Relaxed structures from a DFT study of W on Al's site in Al2O3 (R-3c)

They can include metastable forms and reference structures, such as a clean host or a free molecule. Learned potentials proposed many of the starting structures, and made any amorphous part.

A periodic cell (Al75O114W, charge -2, atomic moments summing to 0.9 μB), relaxed in r2SCAN:
190
Lattice="7.1392 9.6176 4.3319 11.8987 -1.3739 -4.3319 -4.7595 10.9915 -4.3319" pbc="T T T"
O 8.012 7.838 -7.596
O 5.164 9.749 -7.603
O 8.254 11.282 -7.59
W 7.163 9.62 -6.849
Al 4.74 11.006 -6.256
Al 7.144 6.848 -6.238
Al 9.532 11.004 -6.238
O 8.796 4.216 -5.404
O 6.211 5.476 -5.407
O 10.982 5.493 -5.414
O 4.013 6.748 -5.408
O 8.8 6.733 -5.394
O 11.186 8.346 -5.407
O 1.646 8.35 -5.414
O 3.81 9.624 -5.4
O 1.63 10.881 -5.404
O 11.192 10.887 -5.408
O 6.346 10.952 -5.353
O 4.012 12.493 -5.409
O 8.805 12.5 -5.393
O 6.214 13.756 -5.408
O 10.986 13.755 -5.404
O 8.787 15.008 -5.414
O 6.37 8.265 -5.347
O 8.708 9.638 -5.325
Al 7.14 4.123 -4.57
Al 11.905 4.134 -4.574
Al 0.012 8.227 -4.574
Al 4.734 8.235 -4.554
Al 2.378 12.361 -4.571
Al 7.138 12.387 -4.551
Al 11.896 12.369 -4.571
Al 9.499 16.485 -4.575
Al 9.541 8.228 -4.547
Al 11.864 1.423 -4.07
Al 4.757 5.494 -4.086
Al 9.515 5.493 -4.086
Al -2.311 9.601 -4.087
Al 2.379 9.622 -4.087
Al 7.142 9.613 -4.111
Al 11.901 9.619 -4.086
Al 4.756 13.74 -4.087
Al 9.52 13.737 -4.087
Al 11.855 17.809 -4.075
O 3.107 5.389 -3.25
O 7.858 5.387 -3.252
O 0.744 6.972 -3.25
O 3.294 8.241 -3.251
O 5.485 9.501 -3.253
O 3.114 11.109 -3.253
O 7.862 11.108 -3.251
O 10.442 12.356 -3.252
O 5.49 15.222 -3.25
O 7.956 0.062 -3.236
O 10.199 1.295 -3.237
O 7.851 2.875 -3.247
O 12.627 2.905 -3.245
O 5.676 4.122 -3.247
O 10.434 4.134 -3.239
O 12.626 5.402 -3.25
O 5.47 6.965 -3.228
O 10.253 6.976 -3.248
O -1.419 8.215 -3.246
O 8.067 8.242 -3.248
O 12.816 8.241 -3.25
O 0.739 9.504 -3.24
O 10.273 9.498 -3.222
O -1.62 11.117 -3.232
O 12.629 11.102 -3.248
O 0.94 12.368 -3.247
O 5.674 12.386 -3.23
O 3.108 13.631 -3.248
O 7.866 13.634 -3.249
O 12.62 13.611 -3.247
O -1.539 13.687 -3.234
O 15.002 15.108 -3.233
O 10.239 15.215 -3.24
O 12.816 16.447 -3.232
O 8.043 16.477 -3.25
O 10.2 17.728 -3.246
Al 14.288 2.75 -2.407
Al 4.749 2.757 -2.407
Al 9.502 2.765 -2.396
Al -2.384 6.857 -2.404
Al 2.389 6.872 -2.401
Al 7.133 6.885 -2.4
Al 11.891 6.876 -2.4
Al 0.014 10.995 -2.396
Al 4.774 10.987 -2.402
Al 9.506 10.979 -2.401
Al 14.273 10.981 -2.407
Al 2.391 15.116 -2.406
Al 7.135 15.103 -2.401
Al 11.892 15.098 -2.396
Al 9.509 19.244 -2.405
Al 4.739 -0.009 -1.926
Al 2.373 4.128 -1.942
Al 7.134 4.135 -1.927
Al 11.898 4.129 -1.927
Al 0.006 8.238 -1.926
Al 14.273 8.236 -1.943
Al 4.778 8.255 -1.908
Al 9.498 8.254 -1.904
Al 7.138 12.342 -1.907
Al 2.389 12.361 -1.928
Al 11.887 12.358 -1.928
Al 16.675 12.353 -1.925
Al 0 16.509 -1.925
Al 4.767 16.488 -1.943
Al 9.509 16.483 -1.928
O 4.056 1.503 -1.083
O 1.471 2.765 -1.12
O 6.226 2.755 -1.082
O -0.727 4.03 -1.069
O 4.038 4.027 -1.093
O 8.785 4.014 -1.084
O 1.657 5.615 -1.082
O 6.406 5.603 -1.08
O 11.169 5.606 -1.083
O 15.907 5.6 -1.069
O 8.606 6.837 -1.122
O 3.836 6.877 -1.079
O 13.343 6.872 -1.083
O 1.649 8.131 -1.084
O 6.414 8.125 -1.086
O 11.162 8.127 -1.077
O 15.903 8.135 -1.118
O 3.996 9.736 -1.124
O 8.792 9.738 -1.086
O 13.529 9.728 -1.093
O 1.46 10.991 -1.085
O 6.206 10.99 -1.087
O 10.98 10.993 -1.08
O 15.704 11.005 -1.084
O 4.026 12.258 -1.082
O 8.812 12.28 -1.124
O 13.536 12.26 -1.082
O 1.651 13.839 -1.082
O 6.415 13.847 -1.079
O 11.167 13.848 -1.085
O 3.846 15.099 -1.092
O 8.595 15.114 -1.084
O 1.652 16.346 -1.082
O 6.413 16.364 -1.083
O 4.04 17.952 -1.117
O 6.234 19.219 -1.071
Al 2.446 1.459 -0.217
Al 4.76 5.51 -0.236
Al 9.517 5.502 -0.244
Al 2.384 9.615 -0.244
Al 11.884 9.613 -0.237
Al 16.553 9.634 -0.221
Al 4.768 13.73 -0.236
Al 9.513 13.736 -0.244
Al 2.415 17.767 -0.22
Al 7.137 9.618 -0.044
Al 4.81 2.775 0.24
Al 2.384 6.877 0.247
Al 7.143 6.875 0.23
Al 11.887 6.871 0.248
Al 4.759 10.985 0.229
Al 9.509 10.995 0.23
Al 14.23 11.021 0.24
Al 2.376 15.06 0.241
Al 7.141 15.103 0.247
O 7.908 8.285 0.994
O 5.597 9.616 0.994
O 7.905 10.952 0.994
O 5.511 4.251 1.082
O 3.303 5.503 1.086
O 8.065 5.479 1.068
O 5.486 6.758 1.091
O 10.249 6.756 1.08
O 3.103 8.353 1.079
O 12.618 8.354 1.086
O 10.439 9.618 1.09
O 3.089 10.885 1.066
O 12.601 10.891 1.082
O 5.486 12.479 1.088
O 10.26 12.49 1.066
O 3.303 13.713 1.082
O 8.06 13.744 1.079
O 5.492 14.996 1.086
Al 4.817 8.307 1.901
Al 9.432 8.265 1.898
Al 7.162 12.284 1.902
O 6.185 8.16 3.286
O 8.877 9.523 3.286
O 6.344 11.176 3.277
Al 7.132 9.625 3.669

A periodic cell (Al75O114W, atomic moments summing to 2.8 μB), relaxed in r2SCAN:
190
Lattice="7.1392 9.6176 4.3319 11.8987 -1.3739 -4.3319 -4.7595 10.9915 -4.3319" pbc="T T T"
O 7.951 7.968 -7.631
O 5.304 9.739 -7.631
O 8.162 11.145 -7.631
W 7.14 9.617 -6.731
Al 7.145 6.814 -6.259
Al 4.708 11.014 -6.259
Al 9.564 11.024 -6.259
O 8.791 4.23 -5.413
O 6.211 5.473 -5.413
O 10.979 5.498 -5.418
O 4.023 6.752 -5.412
O 8.796 6.756 -5.411
O 1.652 8.352 -5.418
O 11.179 8.351 -5.412
O 3.832 9.613 -5.412
O 1.647 10.881 -5.413
O 11.192 10.886 -5.413
O 4.014 12.494 -5.413
O 8.789 12.484 -5.411
O 6.216 13.749 -5.412
O 10.979 13.742 -5.413
O 8.787 15.002 -5.418
O 6.396 8.259 -5.331
O 8.687 9.653 -5.331
O 6.334 10.94 -5.33
Al 7.14 4.116 -4.569
Al 11.901 4.135 -4.576
Al 0.01 8.235 -4.576
Al 2.374 12.367 -4.569
Al 11.903 12.369 -4.569
Al 9.507 16.483 -4.576
Al 4.735 8.229 -4.548
Al 9.544 8.23 -4.548
Al 7.139 12.394 -4.548
Al 11.89 1.413 -4.114
Al 4.758 5.49 -4.089
Al 9.516 5.492 -4.093
Al -2.342 9.605 -4.114
Al 2.378 9.622 -4.093
Al 11.904 9.619 -4.089
Al 4.755 13.743 -4.088
Al 9.524 13.739 -4.093
Al 11.868 17.834 -4.114
Al 7.139 9.618 -4.028
O 7.866 2.864 -3.25
O 12.629 2.884 -3.258
O 10.439 4.125 -3.252
O 3.108 5.386 -3.25
O 12.627 5.393 -3.253
O 0.737 6.977 -3.253
O -1.437 8.23 -3.258
O 12.819 8.242 -3.25
O 0.733 9.507 -3.252
O 0.928 12.365 -3.25
O 12.624 13.623 -3.25
O 5.491 15.224 -3.25
O 10.247 15.221 -3.252
O 8.054 16.482 -3.253
O 10.226 17.739 -3.258
O 8.012 0.031 -3.24
O 10.244 1.264 -3.245
O 5.682 4.12 -3.248
O 7.866 5.387 -3.249
O 5.474 6.968 -3.224
O 10.248 6.975 -3.245
O 3.297 8.247 -3.244
O 8.068 8.241 -3.228
O 5.483 9.502 -3.228
O 10.266 9.499 -3.224
O -1.647 11.106 -3.245
O 3.113 11.104 -3.249
O 7.867 11.11 -3.228
O 12.629 11.104 -3.248
O 5.678 12.385 -3.224
O 10.44 12.362 -3.249
O 3.107 13.628 -3.248
O 7.874 13.631 -3.244
O -1.6 13.655 -3.24
O 15.005 15.167 -3.24
O 12.821 16.483 -3.245
Al 4.758 2.752 -2.407
Al 9.517 2.754 -2.407
Al 14.28 2.757 -2.413
Al -2.372 6.864 -2.413
Al 2.381 6.87 -2.406
Al 7.134 6.866 -2.399
Al 11.898 6.87 -2.406
Al 0.007 10.989 -2.407
Al 4.759 10.998 -2.398
Al 9.525 10.989 -2.398
Al 14.276 10.988 -2.408
Al 2.384 15.113 -2.408
Al 7.139 15.112 -2.406
Al 11.894 15.108 -2.407
Al 9.51 19.232 -2.413
Al 4.76 0.002 -1.928
Al 2.384 4.132 -1.936
Al 7.139 4.124 -1.925
Al 11.897 4.126 -1.931
Al 0.004 8.242 -1.931
Al 4.757 8.243 -1.91
Al 9.521 8.242 -1.911
Al 14.267 8.242 -1.936
Al 2.382 12.364 -1.924
Al 7.14 12.368 -1.91
Al 11.897 12.364 -1.924
Al 16.656 12.365 -1.928
Al 0.002 16.486 -1.928
Al 4.766 16.478 -1.936
Al 9.516 16.484 -1.931
O 4.04 1.491 -1.085
O 1.466 2.769 -1.114
O 6.218 2.752 -1.082
O -0.729 4.02 -1.087
O 4.035 4.017 -1.088
O 8.789 4.015 -1.084
O 1.652 5.613 -1.087
O 6.411 5.607 -1.079
O 11.168 5.607 -1.088
O 15.921 5.602 -1.088
O 3.835 6.871 -1.08
O 8.596 6.868 -1.078
O 13.351 6.867 -1.088
O 1.651 8.133 -1.088
O 6.41 8.133 -1.075
O 11.17 8.13 -1.079
O 15.907 8.128 -1.114
O 4.03 9.73 -1.078
O 8.79 9.728 -1.075
O 13.541 9.73 -1.088
O 1.462 10.99 -1.084
O 6.218 10.991 -1.075
O 10.977 10.992 -1.079
O 15.726 10.997 -1.086
O 4.03 12.253 -1.079
O 8.792 12.254 -1.078
O 13.546 12.253 -1.082
O 1.654 13.848 -1.082
O 11.167 13.847 -1.084
O 6.413 13.852 -1.079
O 3.841 15.106 -1.088
O 8.598 15.112 -1.088
O 1.651 16.365 -1.085
O 6.415 16.372 -1.087
O 4.045 17.955 -1.114
O 6.226 19.231 -1.088
Al 2.397 1.403 -0.256
Al 16.624 9.618 -0.256
Al 2.397 17.832 -0.256
Al 4.76 5.499 -0.241
Al 9.521 5.495 -0.243
Al 2.379 9.616 -0.243
Al 7.139 9.617 -0.229
Al 11.895 9.616 -0.241
Al 4.762 13.737 -0.241
Al 9.518 13.741 -0.243
Al 4.778 2.758 0.24
Al 2.378 6.872 0.238
Al 7.141 6.868 0.245
Al 11.898 6.868 0.238
Al 4.757 10.991 0.246
Al 9.52 10.993 0.245
Al 14.26 11.003 0.24
Al 2.379 15.092 0.239
Al 7.142 15.113 0.238
O 5.498 4.242 1.081
O 3.304 5.502 1.082
O 8.063 5.491 1.078
O 5.489 6.763 1.085
O 10.252 6.755 1.073
O 3.104 8.353 1.073
O 7.867 8.354 1.087
O 12.621 8.354 1.081
O 5.681 9.619 1.087
O 10.437 9.616 1.086
O 3.104 10.881 1.078
O 7.87 10.879 1.087
O 12.615 10.884 1.081
O 5.492 12.474 1.086
O 10.251 12.481 1.078
O 3.305 13.727 1.081
O 8.062 13.745 1.073
O 5.493 14.997 1.081
Al 4.752 8.248 1.918
Al 9.519 8.235 1.918
Al 7.146 12.37 1.918
Al 7.139 9.617 2.419
O 6.215 8.239 3.259
O 8.795 9.507 3.259
O 6.407 11.107 3.259

A periodic cell (Al75O114W, charge +2, atomic moments summing to 1 μB), relaxed in r2SCAN:
190
Lattice="7.1392 9.6176 4.3319 11.8987 -1.3739 -4.3319 -4.7595 10.9915 -4.3319" pbc="T T T"
O 7.939 8.086 -7.595
O 5.493 9.677 -7.618
O 8.073 11.047 -7.618
W 7.112 9.602 -6.73
Al 7.147 6.75 -6.252
Al 9.613 11.049 -6.26
Al 4.66 11.075 -6.217
O 8.787 4.241 -5.421
O 6.209 5.463 -5.409
O 10.974 5.504 -5.422
O 4.04 6.756 -5.422
O 8.788 6.769 -5.425
O 6.429 8.286 -5.383
O 1.671 8.356 -5.422
O 11.164 8.359 -5.422
O 3.871 9.617 -5.433
O 8.604 9.645 -5.408
O 1.67 10.88 -5.422
O 6.363 10.908 -5.37
O 11.192 10.883 -5.407
O 4.006 12.514 -5.398
O 8.782 12.462 -5.426
O 6.212 13.741 -5.421
O 10.972 13.729 -5.421
O 8.784 14.99 -5.421
Al 7.142 4.103 -4.562
Al 11.902 4.141 -4.582
Al 0.021 8.231 -4.582
Al 2.36 12.377 -4.555
Al 11.91 12.372 -4.562
Al 9.497 16.474 -4.583
Al 4.72 8.223 -4.537
Al 9.551 8.211 -4.54
Al 7.148 12.416 -4.544
Al 11.859 17.771 -4.164
Al 11.873 1.435 -4.134
Al 4.758 5.482 -4.085
Al 9.516 5.485 -4.094
Al -2.307 9.615 -4.143
Al 2.374 9.627 -4.091
Al 11.908 9.618 -4.086
Al 9.532 13.739 -4.093
Al 4.752 13.754 -4.079
Al 7.128 9.626 -3.932
O 8.081 -0.01 -3.254
O 12.622 2.866 -3.257
O 10.442 4.12 -3.258
O 3.11 5.386 -3.252
O 7.867 5.382 -3.254
O 12.626 5.385 -3.255
O 0.734 6.983 -3.257
O 5.486 6.982 -3.251
O -1.447 8.245 -3.259
O 3.298 8.25 -3.252
O 12.82 8.243 -3.251
O 0.729 9.509 -3.257
O 10.242 9.503 -3.258
O 3.11 11.105 -3.254
O 10.444 12.364 -3.252
O -1.65 13.635 -3.256
O 7.877 13.63 -3.251
O 12.632 13.628 -3.25
O 5.494 15.227 -3.251
O 10.254 15.226 -3.258
O 15.015 15.212 -3.258
O 8.068 16.487 -3.255
O 10.261 17.743 -3.26
O 10.242 1.232 -3.234
O 7.873 2.852 -3.249
O 5.685 4.117 -3.246
O 10.244 6.975 -3.25
O 8.062 8.239 -3.249
O 5.474 9.506 -3.238
O -1.662 11.117 -3.241
O 7.876 11.112 -3.244
O 12.629 11.102 -3.246
O 0.917 12.366 -3.249
O 5.684 12.37 -3.249
O 3.105 13.629 -3.242
O 12.845 16.486 -3.246
Al 4.76 2.749 -2.41
Al 9.518 2.773 -2.405
Al 14.271 2.766 -2.417
Al -2.355 6.866 -2.418
Al 2.378 6.868 -2.409
Al 7.135 6.854 -2.398
Al 11.902 6.868 -2.409
Al 0.015 10.985 -2.407
Al 4.747 11.006 -2.392
Al 9.536 10.996 -2.395
Al 14.275 10.991 -2.412
Al 2.382 15.112 -2.411
Al 7.144 15.118 -2.408
Al 11.889 15.098 -2.405
Al 9.515 19.217 -2.417
Al 4.776 0 -1.939
Al 2.381 4.129 -1.934
Al 7.137 4.121 -1.92
Al 11.894 4.128 -1.932
Al 0.007 8.246 -1.933
Al 4.753 8.24 -1.903
Al 9.527 8.241 -1.906
Al 14.275 8.239 -1.932
Al 2.379 12.368 -1.918
Al 7.14 12.374 -1.905
Al 11.902 12.363 -1.92
Al 16.653 12.379 -1.942
Al -0.004 16.469 -1.945
Al 4.769 16.481 -1.934
Al 9.523 16.478 -1.931
O 4.044 1.482 -1.09
O 1.45 2.751 -1.092
O 6.215 2.751 -1.081
O -0.738 4.017 -1.087
O 4.027 4.007 -1.085
O 8.791 4.019 -1.085
O 1.648 5.61 -1.09
O 6.409 5.608 -1.086
O 11.171 5.609 -1.089
O 15.92 5.588 -1.1
O 3.835 6.868 -1.085
O 8.596 6.871 -1.085
O 13.359 6.865 -1.088
O 1.651 8.134 -1.089
O 6.412 8.135 -1.087
O 11.175 8.132 -1.086
O 15.94 8.121 -1.083
O 4.031 9.731 -1.08
O 8.789 9.728 -1.087
O 13.56 9.725 -1.079
O 1.459 10.989 -1.085
O 6.22 10.989 -1.087
O 10.98 10.988 -1.085
O 15.729 11.01 -1.092
O 13.549 12.249 -1.081
O 4.031 12.255 -1.082
O 8.792 12.252 -1.082
O 1.653 13.849 -1.08
O 11.167 13.848 -1.085
O 6.413 13.854 -1.085
O 3.839 15.116 -1.085
O 8.601 15.112 -1.089
O 1.643 16.36 -1.092
O 6.419 16.377 -1.09
O 4.041 17.973 -1.092
O 6.235 19.235 -1.092
Al 2.408 1.39 -0.286
Al 4.757 5.494 -0.25
Al 16.619 9.651 -0.301
Al 2.389 17.81 -0.288
Al 9.522 5.5 -0.245
Al 2.379 9.616 -0.243
Al 7.141 9.617 -0.241
Al 11.903 9.615 -0.246
Al 4.763 13.742 -0.248
Al 9.519 13.738 -0.244
Al 4.768 2.758 0.234
Al 2.378 6.871 0.234
Al 7.142 6.865 0.24
Al 11.901 6.868 0.235
Al 4.757 10.992 0.243
Al 9.523 10.993 0.243
Al 14.266 10.996 0.237
Al 2.383 15.091 0.234
Al 7.145 15.114 0.234
O 5.489 4.233 1.079
O 3.3 5.496 1.075
O 8.064 5.496 1.083
O 5.491 6.756 1.078
O 10.253 6.758 1.075
O 3.108 8.354 1.078
O 7.867 8.355 1.083
O 12.634 8.352 1.077
O 5.685 9.618 1.086
O 10.444 9.617 1.081
O 3.111 10.877 1.088
O 7.869 10.876 1.086
O 12.632 10.877 1.083
O 5.49 12.474 1.083
O 10.248 12.476 1.083
O 3.305 13.736 1.08
O 8.062 13.741 1.077
O 5.494 15.001 1.077
Al 4.758 8.24 1.89
Al 9.524 8.24 1.899
Al 7.143 12.369 1.902
Al 7.142 9.614 2.395
O 6.227 8.229 3.262
O 8.792 9.508 3.259
O 6.401 11.096 3.265

A periodic cell (Al75O114W, charge -5), relaxed in r2SCAN:
190
Lattice="7.1392 9.6176 4.3319 11.8987 -1.3739 -4.3319 -4.7595 10.9915 -4.3319" pbc="T T T"
O 8.078 7.964 -7.834
O 5.052 9.993 -7.604
O 8.176 11.126 -7.574
W 6.888 9.368 -6.773
Al 9.465 10.928 -6.231
Al 4.71 11.101 -6.247
Al 7.096 7.033 -5.884
O 8.801 4.217 -5.397
O 6.212 5.445 -5.406
O 10.985 5.474 -5.405
O 4.05 6.741 -5.423
O 8.842 6.741 -5.37
O 1.663 8.331 -5.412
O 11.184 8.336 -5.397
O 3.742 9.701 -5.398
O 1.6 10.883 -5.382
O 11.165 10.864 -5.408
O 6.325 10.98 -5.354
O 3.999 12.53 -5.378
O 8.805 12.466 -5.39
O 10.994 13.725 -5.397
O 6.227 13.761 -5.381
O 8.808 14.991 -5.395
Al 4.996 8.368 -5.295
O 8.631 9.561 -5.342
Al 7.139 4.129 -4.557
Al 11.907 4.116 -4.56
Al 0.05 8.203 -4.56
Al 2.36 12.344 -4.554
Al 11.895 12.337 -4.566
Al 9.607 16.5 -4.575
Al 9.556 8.247 -4.49
Al 7.137 12.355 -4.542
O 6.432 7.823 -4.391
Al 9.535 5.5 -4.078
Al -2.235 9.585 -4.137
Al 11.921 9.598 -4.083
Al 4.765 13.735 -4.071
Al 9.52 13.726 -4.084
Al 11.869 1.394 -4.043
Al 4.751 5.526 -4.045
Al 7.087 9.54 -4.008
Al 2.434 9.563 -4.045
Al 12.174 17.813 -3.679
O 12.742 16.126 -3.495
O 5.68 4.075 -3.251
O 3.066 5.354 -3.254
O 15.065 15.086 -3.3
O 7.884 0.141 -3.205
O 10.217 1.372 -3.218
O 7.862 2.893 -3.238
O 12.635 2.871 -3.223
O 10.456 4.143 -3.232
O 7.874 5.393 -3.249
O 12.648 5.372 -3.223
O 0.746 6.947 -3.237
O 10.306 6.957 -3.234
O -1.4 8.198 -3.241
O 3.239 8.227 -3.16
O 12.818 8.232 -3.226
O 0.741 9.488 -3.231
O 10.322 9.514 -3.213
O -1.612 11.09 -3.229
O 3.1 11.112 -3.234
O 7.866 11.088 -3.233
O 12.633 11.07 -3.242
O 10.439 12.338 -3.243
O 0.923 12.361 -3.231
O 5.677 12.392 -3.203
O 12.636 13.528 -3.24
O -1.587 13.645 -3.242
O 3.108 13.618 -3.242
O 7.878 13.618 -3.236
O 5.523 15.207 -3.241
O 10.235 15.185 -3.226
O 8.086 16.475 -3.234
O 10.289 17.734 -3.214
O 8.233 8.294 -3.11
O 5.487 9.592 -3.139
O 5.377 6.646 -2.869
Al 7.115 6.922 -2.456
Al 14.305 2.723 -2.394
Al 4.745 2.752 -2.396
Al 9.512 2.803 -2.387
Al -2.414 6.867 -2.414
Al 2.394 6.861 -2.368
Al 11.92 6.854 -2.386
Al 0.011 10.979 -2.388
Al 4.763 10.993 -2.354
Al 9.511 10.961 -2.387
Al 14.277 10.974 -2.405
Al 11.922 15.029 -2.409
Al 2.399 15.102 -2.422
Al 7.168 15.092 -2.388
Al 9.518 19.27 -2.406
Al 4.761 8.216 -2.048
Al 4.742 -0.012 -1.916
Al 2.357 4.112 -1.934
Al 7.131 4.135 -1.915
Al 11.931 4.113 -1.903
Al 0.003 8.222 -1.914
Al 14.289 8.236 -1.939
Al 2.389 12.341 -1.919
Al 7.143 12.327 -1.893
Al 11.891 12.336 -1.923
Al 16.681 12.36 -1.922
Al 4.787 16.449 -1.943
Al 0.021 16.498 -1.929
Al 9.539 16.47 -1.925
Al 9.533 8.242 -1.841
O 15.882 5.574 -1.18
O 15.901 8.19 -1.16
O 4.09 17.909 -1.164
O 4.04 1.489 -1.071
O 1.462 2.749 -1.081
O 6.217 2.734 -1.075
O -0.73 4.007 -1.057
O 4.034 4.013 -1.097
O 8.808 4.013 -1.081
O 1.634 5.583 -1.075
O 11.2 5.591 -1.069
O 8.635 6.811 -1.111
O 13.366 6.865 -1.059
O 6.426 8.116 -1.098
O 11.192 8.117 -1.057
O 3.991 9.733 -1.093
O 8.827 9.743 -1.051
O 13.527 9.733 -1.087
O 1.454 10.972 -1.077
O 10.992 10.984 -1.065
O 15.701 11.033 -1.089
O 4.027 12.25 -1.069
O 8.82 12.27 -1.115
O 13.541 12.253 -1.076
O 1.653 13.794 -1.07
O 6.431 13.835 -1.059
O 11.172 13.827 -1.079
O 3.879 15.048 -1.109
O 8.61 15.098 -1.074
O 1.703 16.276 -1.142
O 6.437 16.346 -1.076
O 6.268 19.199 -1.074
O 6.469 5.523 -0.974
O 3.774 6.868 -1.011
O 1.606 8.114 -1.039
O 6.219 11.009 -1.033
Al 4.771 5.518 -0.251
Al 16.528 9.646 -0.288
Al 2.421 1.421 -0.2
Al 9.534 5.498 -0.236
Al 2.392 9.581 -0.237
Al 11.897 9.607 -0.221
Al 4.778 13.708 -0.222
Al 9.525 13.72 -0.231
Al 2.433 17.708 -0.18
Al 7.117 9.584 -0.03
Al 4.785 2.759 0.248
Al 7.141 6.842 0.217
Al 9.504 10.972 0.247
Al 14.208 11.052 0.249
Al 2.39 15.05 0.225
Al 11.927 6.848 0.258
Al 2.404 6.86 0.276
Al 4.753 10.937 0.251
Al 7.15 15.083 0.263
O 7.927 8.253 0.969
O 5.594 9.578 1.015
O 7.904 10.93 1.007
O 5.498 4.202 1.097
O 3.295 5.449 1.076
O 8.107 5.451 1.071
O 5.49 6.727 1.075
O 10.288 6.739 1.07
O 12.633 8.345 1.088
O 3.087 8.357 1.091
O 10.446 9.593 1.103
O 3.075 10.895 1.064
O 12.576 10.889 1.088
O 5.484 12.459 1.106
O 10.25 12.466 1.084
O 3.311 13.707 1.087
O 8.048 13.711 1.095
O 5.503 14.981 1.1
Al 9.425 8.226 1.892
Al 7.155 12.239 1.936
Al 4.811 8.275 1.998
O 6.229 8.077 3.214
O 8.87 9.528 3.281
O 6.38 11.117 3.333
Al 7.138 9.48 3.781
